Relaxed structures: La2ScTiO6

In La2ScTiO6, every Ti atom was replaced by Ga, Ru, In or Bi. Each began in the structure of La2ScTiO6, and the atoms and the lattice relaxed within its symmetry.

La2ScTiO6 (Fm-3m), unstable to distortion according to a learned potential, relaxed in PBEsol (VASP):
{"group": "Fm-3m", "cell": {"a": 7.934}, "sites": [["La", "8c", 0.25, 0.25, 0.25], ["O", "24e", 0, 0, 0.2554], ["Sc", "4a", 0, 0, 0], ["Ti", "4b", 0, 0, 0.5]]}

La2ScRuO6 (Fm-3m), spin-polarized, unstable to distortion according to a learned potential, relaxed in PBEsol (VASP):
{"group": "Fm-3m", "cell": {"a": 7.932}, "sites": [["La", "8c", 0.25, 0.25, 0.25], ["O", "24e", 0, 0, 0.2528], ["Ru", "4b", 0, 0, 0.5], ["Sc", "4a", 0, 0, 0]]}

La2ScBiO6 (Fm-3m), unstable to distortion according to a learned potential, relaxed in PBEsol (VASP):
{"group": "Fm-3m", "cell": {"a": 8.452}, "sites": [["Bi", "4b", 0, 0, 0.5], ["La", "8c", 0.25, 0.25, 0.25], ["O", "24e", 0, 0, 0.2379], ["Sc", "4a", 0, 0, 0]]}

La2ScInO6 (Fm-3m), held on the lattice of La2ScTiO6, relaxed in PBEsol (VASP):
{"group": "Fm-3m", "cell": {"a": 7.934}, "sites": [["In", "4b", 0, 0, 0.5], ["La", "8c", 0.25, 0.25, 0.25], ["O", "24e", 0, 0, 0.2462], ["Sc", "4a", 0, 0, 0]]}
